Relaxed structures: In4Al3P5As2

A uniaxial stress strained In4Al3P5As2 along [11-20]. Positive strain is tensile. Indices refer to the conventional cell of the ordered crystal (R3m). The atoms and the rest of the lattice relaxed, so that the only stress is the imposed one.

In4Al3P5As2 (R3m), relaxed in HSE06 (VASP):
{"group": "R3m", "cell": {"a": 4.079, "c": 70.076}, "sites": [["Al", "3a", 0, 0, 0.2861], ["Al", "3a", 0, 0, 0.4283], ["Al", "3a", 0, 0, 0.857], ["As", "3a", 0, 0, 0.1792], ["As", "3a", 0, 0, 0.8918], ["In", "3a", 0, 0, 0.1415], ["In", "3a", 0, 0, 0.5731], ["In", "3a", 0, 0, 0.7152], ["In", "3a", 0, 0, 0.9993], ["P", "3a", 0, 0, 0.0356], ["P", "3a", 0, 0, 0.3197], ["P", "3a", 0, 0, 0.462], ["P", "3a", 0, 0, 0.6095], ["P", "3a", 0, 0, 0.7517]]}

In4Al3P5As2 (R3m), relaxed in PBEsol (VASP):
{"group": "R3m", "cell": {"a": 4.072, "c": 69.918}, "sites": [["Al", "3a", 0, 0, 0.2861], ["Al", "3a", 0, 0, 0.4282], ["Al", "3a", 0, 0, 0.8569], ["As", "3a", 0, 0, 0.1791], ["As", "3a", 0, 0, 0.8919], ["In", "3a", 0, 0, 0.1414], ["In", "3a", 0, 0, 0.5733], ["In", "3a", 0, 0, 0.7152], ["In", "3a", 0, 0, 0.9994], ["P", "3a", 0, 0, 0.0356], ["P", "3a", 0, 0, 0.3198], ["P", "3a", 0, 0, 0.4619], ["P", "3a", 0, 0, 0.6097], ["P", "3a", 0, 0, 0.7517]]}

In4Al3P5As2 (R3m), relaxed in r2SCAN (VASP):
{"group": "R3m", "cell": {"a": 4.08, "c": 70.143}, "sites": [["Al", "3a", 0, 0, 0.2861], ["Al", "3a", 0, 0, 0.4283], ["Al", "3a", 0, 0, 0.8569], ["As", "3a", 0, 0, 0.1792], ["As", "3a", 0, 0, 0.8917], ["In", "3a", 0, 0, 0.1416], ["In", "3a", 0, 0, 0.5731], ["In", "3a", 0, 0, 0.7152], ["In", "3a", 0, 0, 0.9993], ["P", "3a", 0, 0, 0.0356], ["P", "3a", 0, 0, 0.3197], ["P", "3a", 0, 0, 0.4619], ["P", "3a", 0, 0, 0.6096], ["P", "3a", 0, 0, 0.7518]]}

In4Al3P5As2 (R3m), +1% uniaxial strain along [11-20], relaxed in HSE06 (VASP):
{"group": "Cm", "cell": {"a": 7.041, "b": 4.12, "c": 23.444, "beta": 96.0}, "sites": [["Al", "2a", 0.0718, 0.5, 0.7151], ["Al", "2a", 0.1434, 0, 0.4292], ["Al", "2a", 0.2139, 0.5, 0.1418], ["As", "2a", 0.1076, 0, 0.3244], ["As", "2a", 0.3202, 0.5, 0.4623], ["In", "2a", 0.0016, 0, 0.0023], ["In", "2a", 0.2856, 0, 0.8546], ["In", "2a", 0.3593, 0.5, 0.5755], ["In", "2a", 0.4277, 0, 0.2809], ["P", "2a", 0.0376, 0.5, 0.614], ["P", "2a", 0.1798, 0.5, 0.0407], ["P", "2a", 0.2477, 0, 0.7447], ["P", "2a", 0.3898, 0, 0.1713], ["P", "2a", 0.4639, 0.5, 0.8932]]}

In4Al3P5As2 (R3m), +1% uniaxial strain along [11-20], relaxed in PBEsol (VASP):
{"group": "Cm", "cell": {"a": 7.028, "b": 4.113, "c": 23.391, "beta": 96.02}, "sites": [["Al", "2a", 0.072, 0.5, 0.7156], ["Al", "2a", 0.1435, 0, 0.4294], ["Al", "2a", 0.214, 0.5, 0.1418], ["As", "2a", 0.1075, 0, 0.3243], ["As", "2a", 0.3203, 0.5, 0.4626], ["In", "2a", 0.0016, 0, 0.0021], ["In", "2a", 0.2855, 0, 0.8546], ["In", "2a", 0.3594, 0.5, 0.5758], ["In", "2a", 0.4275, 0, 0.2804], ["P", "2a", 0.0377, 0.5, 0.6143], ["P", "2a", 0.1798, 0.5, 0.0404], ["P", "2a", 0.2477, 0, 0.7448], ["P", "2a", 0.3896, 0, 0.1708], ["P", "2a", 0.4638, 0.5, 0.8931]]}

In4Al3P5As2 (R3m), +1% uniaxial strain along [11-20], relaxed in r2SCAN (VASP):
{"group": "Cm", "cell": {"a": 7.043, "b": 4.121, "c": 23.468, "beta": 96.01}, "sites": [["Al", "2a", 0.0718, 0.5, 0.7151], ["Al", "2a", 0.1434, 0, 0.4293], ["Al", "2a", 0.2139, 0.5, 0.1418], ["As", "2a", 0.1077, 0, 0.3247], ["As", "2a", 0.3202, 0.5, 0.4622], ["In", "2a", 0.0016, 0, 0.0022], ["In", "2a", 0.2855, 0, 0.8545], ["In", "2a", 0.3594, 0.5, 0.5755], ["In", "2a", 0.4277, 0, 0.2808], ["P", "2a", 0.0377, 0.5, 0.6141], ["P", "2a", 0.1799, 0.5, 0.0408], ["P", "2a", 0.2477, 0, 0.7445], ["P", "2a", 0.3898, 0, 0.1712], ["P", "2a", 0.4638, 0.5, 0.8932]]}

In4Al3P5As2 (R3m), +2% uniaxial strain along [11-20], relaxed in HSE06 (VASP):
{"group": "Cm", "cell": {"a": 7.019, "b": 4.161, "c": 23.416, "beta": 96.25}, "sites": [["Al", "2a", 0.0719, 0.5, 0.7152], ["Al", "2a", 0.1437, 0, 0.4293], ["Al", "2a", 0.2139, 0.5, 0.1418], ["As", "2a", 0.1071, 0, 0.3243], ["As", "2a", 0.3196, 0.5, 0.4622], ["In", "2a", 0.0024, 0, 0.0024], ["In", "2a", 0.2863, 0, 0.8548], ["In", "2a", 0.3602, 0.5, 0.5757], ["In", "2a", 0.4286, 0, 0.2811], ["P", "2a", 0.0372, 0.5, 0.6139], ["P", "2a", 0.1793, 0.5, 0.0405], ["P", "2a", 0.2472, 0, 0.7446], ["P", "2a", 0.3892, 0, 0.1712], ["P", "2a", 0.4634, 0.5, 0.8931]]}

In4Al3P5As2 (R3m), +2% uniaxial strain along [11-20], relaxed in PBEsol (VASP):
{"group": "Cm", "cell": {"a": 7.002, "b": 4.154, "c": 23.358, "beta": 96.29}, "sites": [["Al", "2a", 0.0722, 0.5, 0.7157], ["Al", "2a", 0.1439, 0, 0.4295], ["Al", "2a", 0.214, 0.5, 0.1418], ["As", "2a", 0.1069, 0, 0.3242], ["As", "2a", 0.3196, 0.5, 0.4625], ["In", "2a", 0.0026, 0, 0.0022], ["In", "2a", 0.2863, 0, 0.8548], ["In", "2a", 0.3604, 0.5, 0.576], ["In", "2a", 0.4284, 0, 0.2805], ["P", "2a", 0.0373, 0.5, 0.6141], ["P", "2a", 0.1794, 0.5, 0.0403], ["P", "2a", 0.2471, 0, 0.7447], ["P", "2a", 0.3889, 0, 0.1707], ["P", "2a", 0.4632, 0.5, 0.893]]}

In4Al3P5As2 (R3m), +2% uniaxial strain along [11-20], relaxed in r2SCAN (VASP):
{"group": "Cm", "cell": {"a": 7.018, "b": 4.162, "c": 23.438, "beta": 96.27}, "sites": [["Al", "2a", 0.0719, 0.5, 0.7152], ["Al", "2a", 0.1437, 0, 0.4293], ["Al", "2a", 0.2139, 0.5, 0.1419], ["As", "2a", 0.1072, 0, 0.3246], ["As", "2a", 0.3196, 0.5, 0.4621], ["In", "2a", 0.0024, 0, 0.0024], ["In", "2a", 0.2862, 0, 0.8546], ["In", "2a", 0.3603, 0.5, 0.5756], ["In", "2a", 0.4286, 0, 0.281], ["P", "2a", 0.0373, 0.5, 0.614], ["P", "2a", 0.1794, 0.5, 0.0407], ["P", "2a", 0.2472, 0, 0.7444], ["P", "2a", 0.3891, 0, 0.1711], ["P", "2a", 0.4633, 0.5, 0.8931]]}

In4Al3P5As2 (R3m), +3% uniaxial strain along [11-20], relaxed in HSE06 (VASP):
{"group": "Cm", "cell": {"a": 6.995, "b": 4.201, "c": 23.387, "beta": 96.51}, "sites": [["Al", "2a", 0.072, 0.5, 0.7153], ["Al", "2a", 0.144, 0, 0.4293], ["Al", "2a", 0.2138, 0.5, 0.1419], ["As", "2a", 0.1066, 0, 0.3242], ["As", "2a", 0.3191, 0.5, 0.4621], ["In", "2a", 0.0031, 0, 0.0025], ["In", "2a", 0.287, 0, 0.8549], ["In", "2a", 0.3612, 0.5, 0.5758], ["In", "2a", 0.4295, 0, 0.2812], ["P", "2a", 0.0368, 0.5, 0.6138], ["P", "2a", 0.1788, 0.5, 0.0404], ["P", "2a", 0.2468, 0, 0.7445], ["P", "2a", 0.3885, 0, 0.1711], ["P", "2a", 0.4628, 0.5, 0.893]]}

In4Al3P5As2 (R3m), +3% uniaxial strain along [11-20], relaxed in PBEsol (VASP):
{"group": "Cm", "cell": {"a": 6.976, "b": 4.194, "c": 23.326, "beta": 96.57}, "sites": [["Al", "2a", 0.0724, 0.5, 0.7158], ["Al", "2a", 0.1442, 0, 0.4296], ["Al", "2a", 0.214, 0.5, 0.1419], ["As", "2a", 0.1065, 0, 0.324], ["As", "2a", 0.3189, 0.5, 0.4624], ["In", "2a", 0.0034, 0, 0.0024], ["In", "2a", 0.2869, 0, 0.8549], ["In", "2a", 0.3614, 0.5, 0.5761], ["In", "2a", 0.4293, 0, 0.2807], ["P", "2a", 0.037, 0.5, 0.614], ["P", "2a", 0.1788, 0.5, 0.0402], ["P", "2a", 0.2465, 0, 0.7446], ["P", "2a", 0.3881, 0, 0.1706], ["P", "2a", 0.4626, 0.5, 0.8929]]}

In4Al3P5As2 (R3m), +3% uniaxial strain along [11-20], relaxed in r2SCAN (VASP):
{"group": "Cm", "cell": {"a": 6.993, "b": 4.203, "c": 23.407, "beta": 96.54}, "sites": [["Al", "2a", 0.072, 0.5, 0.7153], ["Al", "2a", 0.144, 0, 0.4294], ["Al", "2a", 0.2138, 0.5, 0.1419], ["As", "2a", 0.1068, 0, 0.3244], ["As", "2a", 0.3189, 0.5, 0.462], ["In", "2a", 0.0032, 0, 0.0025], ["In", "2a", 0.2869, 0, 0.8548], ["In", "2a", 0.3612, 0.5, 0.5758], ["In", "2a", 0.4296, 0, 0.2811], ["P", "2a", 0.0369, 0.5, 0.6139], ["P", "2a", 0.1789, 0.5, 0.0406], ["P", "2a", 0.2466, 0, 0.7444], ["P", "2a", 0.3884, 0, 0.171], ["P", "2a", 0.4627, 0.5, 0.893]]}

In4Al3P5As2 (R3m), +3% uniaxial strain along [11-20], other dimensions held, relaxed in HSE06 (VASP):
{"group": "Cm", "cell": {"a": 7.065, "b": 4.201, "c": 23.476, "beta": 95.76}, "sites": [["Al", "2a", 0.2865, 0, 0.8582], ["Al", "2a", 0.3562, 0.5, 0.5708], ["Al", "2a", 0.4283, 0, 0.2849], ["As", "2a", 0.1808, 0, 0.5378], ["As", "2a", 0.3935, 0.5, 0.6759], ["In", "2a", 0.0707, 0.5, 0.7187], ["In", "2a", 0.1386, 0, 0.4241], ["In", "2a", 0.2131, 0.5, 0.145], ["In", "2a", 0.4967, 0.5, 0.9975], ["P", "2a", 0.0371, 0, 0.107], ["P", "2a", 0.1115, 0.5, 0.8288], ["P", "2a", 0.2532, 0.5, 0.2553], ["P", "2a", 0.3209, 0, 0.9596], ["P", "2a", 0.4628, 0, 0.3863]]}

In4Al3P5As2 (R3m), +3% uniaxial strain along [11-20], other dimensions held, relaxed in PBEsol (VASP):
{"group": "Cm", "cell": {"a": 7.053, "b": 4.194, "c": 23.424, "beta": 95.76}, "sites": [["Al", "2a", 0.2864, 0, 0.8582], ["Al", "2a", 0.3558, 0.5, 0.5706], ["Al", "2a", 0.4279, 0, 0.2844], ["As", "2a", 0.1808, 0, 0.5376], ["As", "2a", 0.3938, 0.5, 0.6761], ["In", "2a", 0.071, 0.5, 0.7192], ["In", "2a", 0.1383, 0, 0.4239], ["In", "2a", 0.2131, 0.5, 0.145], ["In", "2a", 0.4967, 0.5, 0.9976], ["P", "2a", 0.0373, 0, 0.1071], ["P", "2a", 0.1119, 0.5, 0.8292], ["P", "2a", 0.2534, 0.5, 0.2553], ["P", "2a", 0.321, 0, 0.9599], ["P", "2a", 0.4626, 0, 0.386]]}

In4Al3P5As2 (R3m), +3% uniaxial strain along [11-20], other dimensions held, relaxed in r2SCAN (VASP):
{"group": "Cm", "cell": {"a": 7.068, "b": 4.203, "c": 23.5, "beta": 95.75}, "sites": [["Al", "2a", 0.2865, 0, 0.8582], ["Al", "2a", 0.3562, 0.5, 0.5707], ["Al", "2a", 0.4284, 0, 0.2849], ["As", "2a", 0.1809, 0, 0.538], ["As", "2a", 0.3934, 0.5, 0.6757], ["In", "2a", 0.0707, 0.5, 0.7188], ["In", "2a", 0.1386, 0, 0.4242], ["In", "2a", 0.2132, 0.5, 0.1451], ["In", "2a", 0.4966, 0.5, 0.9975], ["P", "2a", 0.0372, 0, 0.107], ["P", "2a", 0.1115, 0.5, 0.8289], ["P", "2a", 0.2534, 0.5, 0.2555], ["P", "2a", 0.3207, 0, 0.9594], ["P", "2a", 0.4627, 0, 0.3861]]}
